Relaxed structures: LiRuZn2

One point defect at a time was put into LiRuZn2: Ru-on-Li antisite; Zn vacancy. The perfect cell has 32 atoms. Its lattice was held, and the atoms relaxed.

LiRuZn2 (Fm-3m), relaxed in r2SCAN (our DFT code):
{"group": "Fm-3m", "cell": {"a": 5.953}, "sites": [["Li", "4a", 0, 0, 0], ["Ru", "4b", 0, 0, 0.5], ["Zn", "8c", 0.25, 0.25, 0.25]]}

LiRuZn2 (Fm-3m), relaxed in r2SCAN+SOC (our DFT code):
{"group": "Fm-3m", "cell": {"a": 5.953}, "sites": [["Li", "4a", 0, 0, 0], ["Ru", "4b", 0, 0, 0.5], ["Zn", "8c", 0.25, 0.25, 0.25]]}

A neutral Ru-on-Li antisite in LiRuZn2 (Fm-3m), 32-atom cell, relaxed in r2SCAN (our DFT code):
{"group": "Fm-3m", "cell": {"a": 11.906}, "sites": [["Li", "4b", 0, 0, 0.5], ["Li", "24d", 0, 0.25, 0.25], ["Ru", "4a", 0, 0, 0], ["Ru", "8c", 0.25, 0.25, 0.25], ["Ru", "24e", 0, 0, 0.2534], ["Zn", "32f", 0.1249, 0.1249, 0.1249], ["Zn", "32f", 0.1256, 0.1256, 0.3744]]}

A neutral Ru-on-Li antisite in LiRuZn2 (Fm-3m), 32-atom cell, relaxed in PBE (VASP):
{"group": "Fm-3m", "cell": {"a": 12.051}, "sites": [["Li", "4b", 0, 0, 0.5], ["Li", "24d", 0, 0.25, 0.25], ["Ru", "4a", 0, 0, 0], ["Ru", "8c", 0.25, 0.25, 0.25], ["Ru", "24e", 0, 0, 0.2524], ["Zn", "32f", 0.1252, 0.1252, 0.1252], ["Zn", "32f", 0.1253, 0.1253, 0.3747]]}

A neutral Ru-on-Li antisite in LiRuZn2 (Fm-3m), 32-atom cell, relaxed in r2SCAN+SOC (our DFT code):
{"group": "Fm-3m", "cell": {"a": 11.907}, "sites": [["Li", "4b", 0, 0, 0.5], ["Li", "24d", 0, 0.25, 0.25], ["Ru", "4a", 0, 0, 0], ["Ru", "8c", 0.25, 0.25, 0.25], ["Ru", "24e", 0, 0, 0.2534], ["Zn", "32f", 0.1249, 0.1249, 0.1249], ["Zn", "32f", 0.1256, 0.1256, 0.3744]]}

A neutral Zn vacancy in LiRuZn2 (Fm-3m), 32-atom cell, relaxed in r2SCAN (our DFT code):
{"group": "F-43m", "cell": {"a": 11.906}, "sites": [["Li", "16e", 0.1177, 0.1177, 0.1177], ["Li", "16e", 0.1257, 0.1257, 0.6257], ["Ru", "16e", 0.1239, 0.1239, 0.8761], ["Ru", "16e", 0.1257, 0.1257, 0.3743], ["Zn", "4b", 0, 0, 0.5], ["Zn", "4c", 0.25, 0.25, 0.25], ["Zn", "4d", 0.25, 0.25, 0.75], ["Zn", "24f", 0, 0, 0.2512], ["Zn", "24g", 0.0001, 0.25, 0.25]]}

A neutral Zn vacancy in LiRuZn2 (Fm-3m), 32-atom cell, relaxed in PBE (VASP):
{"group": "F-43m", "cell": {"a": 12.051}, "sites": [["Li", "16e", 0.1178, 0.1178, 0.1178], ["Li", "16e", 0.1256, 0.1256, 0.6256], ["Ru", "16e", 0.1239, 0.1239, 0.8761], ["Ru", "16e", 0.1255, 0.1255, 0.3745], ["Zn", "4b", 0, 0, 0.5], ["Zn", "4c", 0.25, 0.25, 0.25], ["Zn", "4d", 0.25, 0.25, 0.75], ["Zn", "24f", 0, 0, 0.2509], ["Zn", "24g", 0.0001, 0.25, 0.25]]}

A neutral Zn vacancy in LiRuZn2 (Fm-3m), 32-atom cell, relaxed in r2SCAN+SOC (our DFT code):
{"group": "F-43m", "cell": {"a": 11.907}, "sites": [["Li", "16e", 0.1177, 0.1177, 0.1177], ["Li", "16e", 0.1256, 0.1256, 0.6256], ["Ru", "16e", 0.1239, 0.3761, 0.6239], ["Ru", "16e", 0.1257, 0.1257, 0.3743], ["Zn", "4b", 0, 0, 0.5], ["Zn", "4c", 0.25, 0.25, 0.25], ["Zn", "4d", 0.25, 0.25, 0.75], ["Zn", "24f", 0, 0, 0.2512], ["Zn", "24g", 0.0002, 0.25, 0.25]]}
